Computed properties of Ir3Te4Se4 (P-1)

The starting structure is that of Rh3Se8 (R-3), with Rh replaced by Ir and half of the Se replaced by Te in one ordered arrangement.

How was it computed?
We optimised the atoms and lattice with plane-wave PBEsol, keeping the symmetry. For comparison we relaxed it with the machine-learned potential MACE-MPA-0 and r2SCAN+D3(BJ).

Computing times, on virtual CPUs of a shared Intel Xeon (Granite Rapids) server
Method | k-points | One run
PBEsol | 5×5×5 | 3.3 min on 1 CPU
r2SCAN+D3(BJ) | 5×5×5 | 2.5 min on 2 CPUs
MACE-MPA-0 | n/a | under 1 s on 1 CPU
One run is the wall time to compute the 11-atom cell from scratch, at fixed geometry with those k-points, plus any analysis of its bands, orbitals and charges, which differs between methods.

The density of states is a broadened average over interpolated bands, and can be 20% or more from the value at the Fermi level itself.

What does the calculation predict?
Property | Method and value
Formation energy (eV/atom) | PBEsol gives −0.238, MACE-MPA-0 gives −0.250, r2SCAN+D3(BJ) gives −0.269
Volume per atom (Å³) | PBEsol gives 21.36, MACE-MPA-0 gives 22.52, r2SCAN+D3(BJ) gives 21.80
Bulk modulus (GPa) | MACE-MPA-0 gives 71
Density of states within 0.4 eV of E_F (states/eV per atom) | PBEsol gives 0.35, r2SCAN+D3(BJ) gives 0.31

It has no band gap in PBEsol, and the states at the Fermi level are mainly Se p and Ir d.

What is known of its stability?
At 0 K, MACE-MPA-0 finds no imaginary vibration at the zone centre.

Where are the atoms?
The crystal is triclinic (P-1). Its primitive cell in POSCAR format:
Ir3Te4Se4
1.0
0.0265 -6.0994 -0.091
-6.1463 -0.0535 -0.0645
0.0165 -0.0096 -6.2661
Se Te Ir
4 4 3
Direct
0.1275 0.8722 0.3866
0.3736 0.375 0.3715
0.6264 0.625 0.6285
0.8725 0.1278 0.6134
0.3573 0.1236 0.8754
0.8804 0.3522 0.1213
0.1196 0.6478 0.8787
0.6427 0.8764 0.1246
0 0.5 0.5
0.5 0.5 0
0.5 0 0.5